Relaxed structures: In2Ga4As5Sb

One point defect at a time was put into In2Ga4As5Sb: Ga vacancy (next to 3 As and 1 Sb); As vacancy (site 2 of 3); As interstitial. The perfect cell has 24 atoms. Its lattice was held, and the atoms relaxed.

A neutral Ga vacancy (next to 3 As and 1 Sb) in In2Ga4As5Sb (C2), 24-atom cell, relaxed in r2SCAN:
23
Lattice="-0.0119 5.9045 5.8935 -0.012 -5.9044 5.8934 8.8055 -2.9522 -0.018" pbc="T T T"
As 5.989 -2.026 0.029
Ga 4.5 -0.594 1.405
In 7.765 -3.307 1.803
As 3.036 -2.085 2.737
As 5.788 0.908 2.963
In 1.25 -0.517 3.991
Sb 7.517 -0.71 4.183
Ga 4.399 -3.502 4.287
Ga 7.239 -6.404 4.449
Ga 4.466 2.422 4.47
As 2.935 0.911 5.733
As 0.061 -2.164 5.811
As 5.739 -1.975 5.762
As 3.118 -4.932 5.916
As 0.067 3.85 5.898
In 7.308 -3.571 7.221
Ga 1.62 2.411 7.166
Ga 1.51 -3.607 7.315
Ga 4.395 -0.48 7.28
As 3.103 -2.152 8.686
As 5.86 0.936 8.832
Sb 0.035 1.08 8.782
In 1.659 -0.613 10.262

A neutral Ga vacancy (next to 3 As and 1 Sb) in In2Ga4As5Sb (C2), 24-atom cell, relaxed in PBEsol (doubtful: it relaxed to a cell whose proportions differ from the given one's by over 8%):
23
Lattice="-0.0098 5.8914 5.8752 -0.0103 -5.8915 5.8752 8.791 -2.9454 -0.0151" pbc="T T T"
As 5.977 -2.021 0.029
Ga 4.491 -0.588 1.405
In 7.737 -3.286 1.794
As 3.023 -2.07 2.737
As 5.794 0.9 2.95
In 1.242 -0.495 3.989
Sb 7.551 -0.73 4.136
Ga 4.385 -3.492 4.283
Ga 7.228 -6.382 4.436
Ga 4.464 2.413 4.459
As 5.749 -1.969 5.728
As 2.93 0.907 5.717
As 0.069 -2.162 5.794
As 3.102 -4.91 5.918
As 0.072 3.849 5.873
Ga 1.618 2.414 7.146
In 7.299 -3.56 7.193
Ga 1.458 -3.63 7.341
Ga 4.393 -0.487 7.251
As 3.102 -2.165 8.653
As 5.848 0.935 8.799
Sb 0.041 1.075 8.757
In 1.679 -0.609 10.233

A neutral As vacancy (site 2 of 3) in In2Ga4As5Sb (C2), 24-atom cell, relaxed in r2SCAN:
23
Lattice="-0.0119 5.9045 5.8935 -0.012 -5.9044 5.8934 8.8055 -2.9522 -0.018" pbc="T T T"
Ga 4.557 -0.304 1.347
In 7.149 -3.485 1.402
As 3.097 -1.897 2.802
Sb 0.004 1.128 2.897
As 5.778 -4.981 3.046
Ga 4.548 2.556 4.199
Ga 4.375 -3.375 4.326
Ga 7.378 -6.337 4.429
In 1.551 -0.555 4.528
Ga 7.577 -0.84 4.908
As 3.152 1.123 5.836
As 2.982 -4.78 5.873
As 5.734 -2.022 5.937
As 8.643 -4.915 5.993
As 0.057 3.864 5.97
Ga 1.51 -3.296 7.213
Ga 4.415 -0.417 7.335
Ga 1.636 2.49 7.309
In 6.536 -3.986 7.78
Sb 8.634 -1.99 8.623
As 3.009 -1.975 8.664
In 1.507 -0.51 10.273
As 5.787 -1.849 11.608

A neutral As vacancy (site 2 of 3) in In2Ga4As5Sb (C2), 24-atom cell, relaxed in PBEsol (doubtful: it relaxed to a cell whose proportions differ from the given one's by over 8%):
23
Lattice="-0.0098 5.8914 5.8752 -0.0103 -5.8915 5.8752 8.791 -2.9454 -0.0151" pbc="T T T"
In 7.132 -3.478 1.398
Ga 4.53 -0.302 1.356
As 3.088 -1.884 2.805
Sb 0.006 1.133 2.873
As 5.776 -4.977 3.043
Ga 4.524 2.545 4.192
Ga 4.382 -3.357 4.316
Ga 7.385 -6.331 4.412
In 1.533 -0.542 4.521
Ga 7.573 -0.829 4.894
As 2.981 -4.763 5.842
As 3.149 1.12 5.821
As 5.754 -2.04 5.943
As 8.613 -4.888 5.989
As 0.071 3.87 5.954
Ga 1.509 -3.28 7.175
Ga 4.426 -0.42 7.307
Ga 1.638 2.489 7.291
In 6.517 -4.019 7.795
As 3.01 -1.97 8.63
Sb 8.61 -2.004 8.561
In 1.507 -0.501 10.228
As 5.778 -1.842 11.572

A neutral As interstitial in In2Ga4As5Sb (C2), 24-atom cell, relaxed in r2SCAN:
25
Lattice="-0.0119 5.9045 5.8935 -0.012 -5.9044 5.8934 8.8055 -2.9522 -0.018" pbc="T T T"
Ga 4.353 -0.437 1.428
In 7.051 -3.139 1.55
As 3.119 -1.998 2.905
As 5.699 -4.895 3.078
Sb 0.012 1.296 3.145
Ga 7.226 -6.243 4.431
Ga 6.835 -0.377 4.412
Ga 4.374 2.505 4.355
Ga 4.255 -3.534 4.481
In 1.621 -0.534 4.497
As 0.909 3.282 5.403
As 5.725 -2.091 5.759
As 0.049 -2.115 5.867
As 2.891 -4.847 6.042
As 3.323 0.887 5.959
As 7.684 0.463 6.505
In 7.329 -3.514 7.238
Ga 1.971 2.353 7.346
Ga 1.541 -3.324 7.37
Ga 4.628 -0.604 7.377
As 3.083 -1.95 8.694
Sb 8.779 -1.69 8.694
As 5.67 -4.871 8.76
In 1.581 -0.383 10.205
As 5.658 -1.759 11.617

A neutral As interstitial in In2Ga4As5Sb (C2), 24-atom cell, relaxed in PBEsol (doubtful: it relaxed to a cell whose proportions differ from the given one's by over 8%):
25
Lattice="-0.0098 5.8914 5.8752 -0.0103 -5.8915 5.8752 8.791 -2.9454 -0.0151" pbc="T T T"
Ga 4.361 -0.439 1.435
In 7.066 -3.113 1.509
As 3.112 -1.992 2.895
As 5.7 -4.863 3.043
Sb 0.01 1.302 3.15
Ga 4.347 2.506 4.343
Ga 7.205 -6.214 4.409
Ga 6.822 -0.35 4.423
Ga 4.235 -3.539 4.465
In 1.619 -0.534 4.485
As 0.892 3.225 5.335
As 5.726 -2.1 5.737
As 0.059 -2.127 5.845
As 3.331 0.871 5.937
As 2.885 -4.847 6.039
As 7.677 0.424 6.554
In 7.34 -3.511 7.212
Ga 1.976 2.342 7.31
Ga 1.55 -3.313 7.365
Ga 4.646 -0.615 7.36
As 5.668 -4.839 8.735
As 3.066 -1.921 8.687
Sb 8.762 -1.665 8.658
In 1.538 -0.375 10.201
As 5.646 -1.748 11.566
